Tetragonal RuInSn from first principles

This crystal was modelled from RuSn2 (I4/mcm) by making a 2 + 2 superlattice of Sn and In (001) planes.

Method
VASP relaxed the cell in r2SCAN, with PBE PAW potentials (Ru_pv, In_d, Sn_d), a 450 eV cutoff, Gaussian smearing of 0.1 eV. A copy was also relaxed with PBEsol (Quantum ESPRESSO) and the machine-learned potential MACE-MPA-0.

Computing times, on virtual CPUs of a shared AMD EPYC server
Method | k-points | One run
r2SCAN (VASP) | 5×5×3 | not given
PBEsol (Quantum ESPRESSO) | 5×5×3 | 22 min on 16 CPUs
MACE-MPA-0 | n/a | 1.1 s on 1 CPU
One run is the wall time to compute the 24-atom cell from scratch, at fixed geometry with those k-points, plus any analysis of its bands, orbitals and charges, which differs between methods.

The density of states is a broadened average over interpolated bands, and can be 20% or more from the value at the Fermi level itself.

Properties
Formation energy (eV/atom): r2SCAN gives −0.127, PBEsol gives −0.121, MACE-MPA-0 gives −0.114
Volume per atom (Å³): r2SCAN gives 20.33, PBEsol gives 19.93, MACE-MPA-0 gives 20.61
Bulk modulus (GPa): MACE-MPA-0 gives 97
Density of states within 0.4 eV of E_F (states/eV per atom): r2SCAN gives 0.52, PBEsol gives 0.58

It has no band gap in r2SCAN, and the states at the Fermi level are mainly Ru d.

Stability
At 0 K, MACE-MPA-0 finds no imaginary vibration at the zone centre.

Structure
The crystal is tetragonal, P4/nbm (No. 125, origin choice 1), with a = 6.407 Å, c = 11.887 Å. Its sites are Ru 2a (0, 0, 0), 2b (0, 0, 1/2), 4g (0, 0, 0.2579); In 8m (0.238, 0.262, 0.1288); Sn 8m (0.339, 0.161, 0.3799).